Relaxed structures: Li2SOH2

The S and O atoms of Li2SOH2 were arranged in different patterns on the sites that they share. All patterns used one cell of 24 atoms with 8 of these sites, and the atoms and the lattice relaxed.

Li2SOH2 (Pmn21), relaxed in BEEF-vdW (VASP):
{"group": "Pmn2_1", "cell": {"a": 5.534, "b": 4.849, "c": 5.13}, "sites": [["H", "2a", 0, 0.153, 0.9987], ["H", "2a", 0, 0.7108, 0.6346], ["Li", "4b", 0.2476, 0.3368, 0.4919], ["O", "2a", 0, 0.5304, 0.7164], ["S", "2a", 0, 0.012, 0.2229]]}

Li2SOH2 (Pm), relaxed in HSE06 (VASP):
{"group": "Pm", "cell": {"a": 3.306, "b": 5.529, "c": 3.887, "beta": 93.41}, "sites": [["H", "1a", 0.4819, 0, 0.6724], ["H", "1b", 0.4285, 0.5, 0.5552], ["Li", "2c", 0.0007, 0.2179, 0.9717], ["O", "1a", 0.5012, 0, 0.9219], ["S", "1b", 0.0309, 0.5, 0.4633]]}

Li2SOH2 (Pm), relaxed in PBEsol (VASP):
{"group": "Pm", "cell": {"a": 3.267, "b": 5.51, "c": 3.851, "beta": 93.58}, "sites": [["H", "1a", 0.5218, 0, 0.3357], ["H", "1b", 0.5621, 0.5, 0.4367], ["Li", "2c", 0.9997, 0.2185, 0.0278], ["O", "1a", 0.5006, 0, 0.0802], ["S", "1b", 0.9723, 0.5, 0.5357]]}

Li2SOH2 (Pm), relaxed in r2SCAN (VASP):
{"group": "Pm", "cell": {"a": 3.296, "b": 5.5, "c": 3.869, "beta": 93.5}, "sites": [["H", "1a", 0.4814, 0, 0.6697], ["H", "1b", 0.4287, 0.5, 0.5618], ["Li", "2c", 0.0016, 0.219, 0.9697], ["O", "1a", 0.5012, 0, 0.9214], ["S", "1b", 0.0293, 0.5, 0.4638]]}

Li2SOH2 (Pm), relaxed in BEEF-vdW (VASP):
{"group": "Pm", "cell": {"a": 3.353, "b": 5.578, "c": 3.894, "beta": 93.36}, "sites": [["H", "1a", 0.4846, 0, 0.675], ["H", "1b", 0.4217, 0.5, 0.5513], ["Li", "2c", 0.002, 0.2185, 0.9717], ["O", "1a", 0.5037, 0, 0.9247], ["S", "1b", 0.0298, 0.5, 0.4619]]}

Li2SOH2 (P1), P1 order with 58% unlike pairs, relaxed in PBEsol (VASP):
24
Lattice="0.1528 -5.1129 -5.1886 -0.1478 -4.6748 4.8106 -5.4425 4.8917 0.3525" pbc="T T T"
H -0.949 -5.496 -3.358
Li -2.62 -2.211 -2.618
H -4.07 0.203 -2.431
S -1.323 -3.52 -1.089
S -4.357 -1.424 -1.096
H -0.965 -8.091 -0.906
H -3.795 -2.446 -0.389
Li -0.091 -0.336 -0.245
H -3.978 2.761 -0.158
Li -2.83 -5.091 0.022
H -1.51 -2.664 -0.044
Li -2.586 -0.027 0
Li -0.194 -5.165 0.178
O -1.463 -1.124 1.293
O -1.515 -5.693 1.445
S -4.41 -3.583 1.358
S -4.056 1.181 1.493
H -1.572 -4.912 2.046
Li -0.422 -2.553 2.218
Li -0.079 -6.736 2.381
H -3.493 0.649 2.611
Li -2.811 -2.053 2.678
O -1.546 -3.566 3.617
O -4.15 -1.136 4.045

Li2SOH2 (P1), P1 order with 58% unlike pairs, relaxed in r2SCAN (VASP):
24
Lattice="0.0883 -5.1605 -5.2188 -0.1114 -4.7197 4.8392 -5.4574 4.9244 0.2992" pbc="T T T"
H -1.071 -5.53 -3.327
Li -2.622 -2.314 -2.709
H -4.096 0.278 -2.478
S -1.308 -3.597 -1.152
S -4.295 -1.432 -1.177
H -1.09 -8.114 -0.827
H -3.796 -2.471 -0.49
Li -0.087 -0.262 -0.187
H -4.073 2.808 -0.209
Li -2.84 -5.182 -0.051
H -1.572 -2.807 -0.098
Li -2.58 -0.039 -0.002
Li -0.169 -5.225 0.133
S -4.346 -3.585 1.334
O -1.436 -1.108 1.324
O -1.51 -5.816 1.362
S -4.09 1.15 1.491
H -1.621 -5.033 1.929
Li -0.39 -2.527 2.295
H -3.605 0.571 2.599
Li -2.79 -2.085 2.694
Li -5.51 -1.847 2.692
O -1.517 -3.542 3.695
O -4.161 -1.136 4.042
